ScB7P8 (Imm2)

This crystal was derived from AlB7N8 (Imm2; itself made from BN by substitution) by replacing N by P, then replacing Al by Sc.

The geometry is from PBE+D3(BJ) (VASP, 520 eV cutoff) under symmetry constraints.

Computing times, on virtual CPUs of a shared server
Method | k-points | One run
PBE+D3(BJ) (VASP) | 9×9×9 | 3.1 min on 8 CPUs
One run is the wall time to compute the 16-atom cell from scratch, at fixed geometry with those k-points, plus any analysis of its bands, orbitals and charges, which differs between methods.

An atom moved by 0.8 Å as the cell relaxed, so its bonds may not be those that it was built with. The cell's proportions changed by 25% as it relaxed. A machine-learned potential finds that this structure, once disturbed, distorts and gains at least 542 meV per atom. The density of states is a broadened average over interpolated bands, and can be 20% or more from the value at the Fermi level itself. The formation energy's elemental references include orthorhombic P.

The crystal is orthorhombic (Imm2). Its primitive cell in POSCAR format:
ScB7P8
1.0
-3.2853 0 0
0 0 -6.007
1.6427 -11.5345 -3.0035
B P Sc
7 8 1
Direct
0 0.0195 0
0.095 0.222 0.1901
0.5886 0.734 0.1773
0.7506 0.2454 0.5012
0.905 0.412 0.8099
0.2494 0.7466 0.4988
0.4114 0.9112 0.8227
0 0.3033 0
0.6194 0.0327 0.2388
0.5 0.9218 0
0.108 0.543 0.2161
0.7501 0.5771 0.5002
0.3806 0.2715 0.7612
0.2499 0.0773 0.4998
0.892 0.7591 0.7839
0.5 0.5569 0

Method | Formation energy (eV/atom) | Volume per atom (Å³) | Density of states within 0.4 eV of E_F (states/eV per atom)
PBE+D3(BJ) | 0.266 | 14.23 | 0.22

It has no band gap in PBE+D3(BJ), and the states at the Fermi level are mainly P p and B p. The tight-binding model GFN1-xTB has no result, as it relaxes the crystal to another structure.

In PBE+D3(BJ) it is unstable against its elements.